Relaxed structures: Cd4S3Se

In Cd4S3Se, one Cd atom in 24 (site 1 of 8) was replaced by Zn or Hg. All runs used one cell of 48 atoms, in which the atoms and the lattice relaxed.

Cd4S3Se (R3m), relaxed in HSE06:
{"group": "R3m", "cell": {"a": 4.205, "c": 82.514}, "sites": [["Cd", "3a", 0, 0, 0.1246], ["Cd", "3a", 0, 0, 0.2504], ["Cd", "3a", 0, 0, 0.3729], ["Cd", "3a", 0, 0, 0.5022], ["Cd", "3a", 0, 0, 0.6246], ["Cd", "3a", 0, 0, 0.7505], ["Cd", "3a", 0, 0, 0.8762], ["Cd", "3a", 0, 0, 0.9987], ["S", "3a", 0, 0, 0.0297], ["S", "3a", 0, 0, 0.2813], ["S", "3a", 0, 0, 0.533], ["S", "3a", 0, 0, 0.6555], ["S", "3a", 0, 0, 0.7813], ["S", "3a", 0, 0, 0.9072], ["Se", "3a", 0, 0, 0.1568], ["Se", "3a", 0, 0, 0.4051]]}

Zn substituting for Cd (site 1 of 8) in Cd4S3Se (R3m), 1 in 24, relaxed in HSE06:
48
Lattice="-6.2862 -3.6293 0 0 -7.2586 0 2.0955 1.2098 27.4247" pbc="T T T"
S -4.191 -7.259 2.274
S -2.095 -3.629 2.424
S 0 0 2.424
Cd -2.119 -8.455 3.197
Cd -4.191 -4.866 3.197
Cd 0.024 -4.825 3.197
Se -2.103 -8.464 5.853
Se -4.191 -4.848 5.853
Se 0.008 -4.834 5.853
Cd -2.089 -6.045 6.859
Cd -4.191 -2.426 6.859
Cd -0.006 -2.416 6.859
S -2.094 -6.048 9.402
S -4.191 -2.422 9.402
S -0.002 -2.418 9.402
Cd -4.191 -7.259 10.227
Cd -2.095 -3.629 10.234
Cd 0 0 10.234
Se -4.192 -7.259 12.884
Se -2.095 -3.628 12.889
Se 0.001 0 12.889
Cd -2.097 -8.466 13.893
Cd -4.19 -4.841 13.893
Cd 0 -4.839 13.893
S -2.096 -8.466 16.436
S -4.189 -4.84 16.436
S -0.001 -4.84 16.436
Cd -2.095 -6.049 17.272
Cd -4.191 -2.42 17.261
Cd 0 -2.419 17.261
S -2.095 -6.049 19.824
S -4.191 -2.42 19.81
S 0 -2.419 19.81
Cd -4.195 -7.261 20.644
Cd -2.095 -3.624 20.644
Cd 0.004 -0.002 20.644
S -4.21 -7.27 23.194
S -2.095 -3.607 23.194
S 0.019 -0.011 23.194
Cd -2.095 -8.44 24.025
Cd -4.166 -4.853 24.025
Cd -0.025 -4.853 24.025
S -2.095 -8.337 26.576
S -4.077 -4.905 26.576
S -0.114 -4.905 26.576
Zn -2.095 -6.049 27.326
Cd -4.191 -2.419 27.309
Cd 0 -2.419 27.309

Zn substituting for Cd (site 1 of 8) in Cd4S3Se (R3m), 1 in 24, relaxed in PBEsol:
48
Lattice="-6.2195 -3.5909 -0.0001 0 -7.1817 -0.0001 2.0736 1.1972 27.1429" pbc="T T T"
S -4.146 -7.182 2.236
S -2.073 -3.591 2.394
S 0 0 2.394
Cd -2.099 -8.364 3.154
Cd -4.146 -4.818 3.154
Cd 0.026 -4.773 3.154
Se -2.082 -8.373 5.783
Se -4.146 -4.798 5.783
Se 0.009 -4.783 5.783
Cd -2.066 -5.981 6.79
Cd -4.146 -2.402 6.789
Cd -0.007 -2.39 6.79
S -2.071 -5.983 9.305
S -4.146 -2.396 9.304
S -0.002 -2.393 9.304
Cd -4.146 -7.182 10.117
Cd -2.073 -3.591 10.127
Cd 0 0 10.127
Se -4.147 -7.182 12.748
Se -2.073 -3.59 12.755
Se 0.001 -0.001 12.755
Cd -2.075 -8.376 13.759
Cd -4.145 -4.79 13.759
Cd 0 -4.788 13.759
S -2.073 -8.376 16.274
S -4.144 -4.789 16.274
S -0.002 -4.789 16.274
Cd -2.073 -5.984 17.102
Cd -4.146 -2.394 17.088
Cd 0 -2.394 17.088
S -2.073 -5.985 19.627
S -4.146 -2.394 19.611
S 0 -2.394 19.611
Cd -4.151 -7.184 20.436
Cd -2.073 -3.585 20.436
Cd 0.005 -0.003 20.436
S -4.167 -7.193 22.959
S -2.073 -3.567 22.96
S 0.021 -0.012 22.96
Cd -2.073 -8.349 23.781
Cd -4.121 -4.802 23.781
Cd -0.025 -4.802 23.781
S -2.073 -8.241 26.306
S -4.027 -4.856 26.306
S -0.118 -4.856 26.306
Zn -2.073 -5.984 27.038
Cd -4.146 -2.394 27.019
Cd 0.001 -2.394 27.019

Zn substituting for Cd (site 1 of 8) in Cd4S3Se (R3m), 1 in 24, relaxed in r2SCAN:
48
Lattice="-6.2755 -3.6232 0 0 -7.2463 0 2.092 1.2078 27.3813" pbc="T T T"
S -4.184 -7.246 2.255
S -2.092 -3.623 2.415
S 0 0 2.415
Cd -2.118 -8.439 3.184
Cd -4.184 -4.861 3.184
Cd 0.026 -4.816 3.184
Se -2.101 -8.449 5.836
Se -4.183 -4.841 5.836
Se 0.009 -4.826 5.836
Cd -2.085 -6.034 6.846
Cd -4.184 -2.424 6.845
Cd -0.007 -2.411 6.845
S -2.09 -6.037 9.385
S -4.184 -2.418 9.384
S -0.002 -2.414 9.384
Cd -4.184 -7.246 10.207
Cd -2.092 -3.623 10.217
Cd 0 0 10.217
Se -4.185 -7.247 12.861
Se -2.092 -3.622 12.867
Se 0.001 -0.001 12.867
Cd -2.093 -8.451 13.875
Cd -4.182 -4.834 13.875
Cd 0 -4.831 13.875
S -2.092 -8.451 16.414
S -4.181 -4.833 16.414
S -0.002 -4.832 16.414
Cd -4.184 -2.416 17.237
Cd 0 -2.415 17.237
Cd -2.092 -6.038 17.251
S -2.092 -6.038 19.8
S -4.184 -2.416 19.783
S 0 -2.415 19.783
Cd -4.189 -7.249 20.616
Cd -2.092 -3.617 20.616
Cd 0.005 -0.003 20.616
S -4.205 -7.259 23.162
S -2.092 -3.598 23.163
S 0.022 -0.013 23.163
Cd -2.092 -8.422 23.992
Cd -4.156 -4.847 23.992
Cd -0.027 -4.847 23.993
S -2.092 -8.31 26.54
S -4.059 -4.903 26.54
S -0.124 -4.903 26.54
Zn -2.092 -6.038 27.281
Cd -4.183 -2.415 27.258
Cd 0 -2.415 27.258

Hg substituting for Cd (site 1 of 8) in Cd4S3Se (R3m), 1 in 24, relaxed in HSE06:
48
Lattice="-6.3098 -3.6429 0 0 -7.2859 0 2.1034 1.2144 27.5117" pbc="T T T"
S -4.206 -7.286 2.466
S -2.103 -3.643 2.45
S 0 0 2.45
Cd -4.206 -4.853 3.271
Cd -0.003 -4.859 3.271
Cd -2.1 -1.216 3.271
Se -4.206 -4.857 5.928
Se 0 -4.857 5.928
Se -2.103 -1.214 5.928
Cd -2.103 -6.072 6.921
Cd -4.206 -2.428 6.921
Cd 0 -2.429 6.921
S -2.103 -6.072 9.466
S -4.206 -2.428 9.466
S 0 -2.429 9.466
Cd -4.206 -7.286 10.284
Cd -2.103 -3.643 10.284
Cd 0 0 10.284
Se -4.206 -7.286 12.941
Se -2.103 -3.643 12.941
Se 0 0 12.941
Cd -4.207 -4.857 13.934
Cd 0 -4.857 13.934
Cd -2.103 -1.214 13.934
S -4.207 -4.857 16.478
S 0 -4.857 16.478
S -2.103 -1.214 16.478
Cd -2.103 -6.072 17.296
Cd -4.206 -2.429 17.296
Cd 0 -2.429 17.296
S -2.103 -6.072 19.846
S -4.206 -2.429 19.847
S 0 -2.429 19.847
Cd -4.206 -7.286 20.665
Cd -2.103 -3.643 20.665
Cd 0 0 20.665
S -4.206 -7.286 23.215
S -2.103 -3.643 23.215
S 0 0 23.215
Cd -2.103 -8.498 24.032
Cd -4.205 -4.858 24.032
Cd -0.001 -4.858 24.032
S -4.217 -4.851 26.583
S 0.011 -4.851 26.583
S -2.103 -1.227 26.583
Hg -2.103 -6.071 27.409
Cd -4.206 -2.428 27.413
Cd 0 -2.429 27.413

Hg substituting for Cd (site 1 of 8) in Cd4S3Se (R3m), 1 in 24, relaxed in PBEsol:
48
Lattice="-6.2448 -3.6054 -0.0002 0 -7.2108 -0.0001 2.0821 1.2021 27.2309" pbc="T T T"
S -4.163 -7.211 2.442
S -2.081 -3.605 2.422
S 0 0 2.422
Cd -4.163 -4.802 3.232
Cd -0.004 -4.809 3.232
Cd -2.077 -1.204 3.232
Se -4.163 -4.806 5.863
Se 0 -4.807 5.863
Se -2.081 -1.202 5.863
Cd -4.163 -9.614 6.855
Cd -2.082 -6.009 6.855
Cd 0.001 -2.404 6.855
S -2.082 -6.009 9.372
S -4.163 -2.403 9.372
S 0 -2.404 9.372
Cd -4.163 -7.211 10.178
Cd -2.081 -3.605 10.177
Cd 0 0 10.177
Se -4.163 -7.211 12.808
Se -2.081 -3.605 12.808
Se 0 0 12.808
Cd -4.163 -4.807 13.8
Cd 0 -4.807 13.8
Cd -2.081 -1.202 13.8
S -4.163 -4.807 16.316
S 0 -4.807 16.316
S -2.081 -1.202 16.316
Cd -2.081 -6.009 17.121
Cd -4.163 -2.404 17.122
Cd 0 -2.404 17.122
S -2.081 -6.009 19.646
S -4.163 -2.403 19.647
S 0 -2.403 19.647
Cd -4.163 -7.211 20.453
Cd -2.081 -3.606 20.453
Cd 0 0 20.453
S -4.162 -7.21 22.978
S 0 -7.21 22.978
S -2.081 -3.606 22.978
Cd -4.162 -4.807 23.783
Cd 0 -4.807 23.783
Cd -2.081 -1.201 23.783
S -4.177 -4.799 26.307
S 0.015 -4.799 26.307
S -2.081 -1.218 26.307
Hg -2.081 -6.009 27.125
Cd -4.163 -2.403 27.128
Cd 0.001 -2.403 27.129

Hg substituting for Cd (site 1 of 8) in Cd4S3Se (R3m), 1 in 24, relaxed in r2SCAN:
48
Lattice="-6.3017 -3.6383 -0.0001 0 -7.2765 0 2.1008 1.2129 27.4723" pbc="T T T"
S -2.1 -3.638 2.446
S 0 0 2.446
S -4.201 -7.276 2.467
Cd -0.004 -4.853 3.264
Cd -4.201 -4.846 3.264
Cd -2.096 -1.215 3.264
Se -4.201 -4.85 5.918
Se -0.001 -4.851 5.918
Se -2.1 -1.213 5.918
Cd -4.201 -9.701 6.913
Cd -2.101 -6.064 6.913
Cd 0.001 -2.426 6.913
S -2.101 -6.064 9.454
S -4.201 -2.425 9.454
S 0 -2.426 9.454
Cd -4.201 -7.276 10.27
Cd -2.1 -3.638 10.269
Cd 0 0 10.269
Se -4.201 -7.277 12.923
Se -2.101 -3.638 12.922
Se 0 0 12.922
Cd -4.201 -4.851 13.917
Cd 0 -4.851 13.917
Cd -2.1 -1.213 13.917
S -4.201 -4.851 16.458
S 0 -4.851 16.458
S -2.101 -1.213 16.458
Cd -2.101 -6.064 17.271
Cd -4.201 -2.425 17.272
Cd 0 -2.426 17.272
S -2.101 -6.064 19.819
S -4.201 -2.425 19.82
S 0 -2.425 19.82
Cd -4.201 -7.276 20.634
Cd -2.101 -3.639 20.634
Cd 0 0 20.634
S -4.201 -7.276 23.182
S -2.1 -3.639 23.182
S 0 0 23.182
Cd -2.1 -8.488 23.994
Cd -4.2 -4.852 23.994
Cd -0.001 -4.852 23.994
S -4.217 -4.841 26.541
S 0.017 -4.841 26.541
S -2.1 -1.231 26.541
Hg -2.1 -6.064 27.366
Cd -4.201 -2.425 27.373
Cd 0 -2.425 27.373
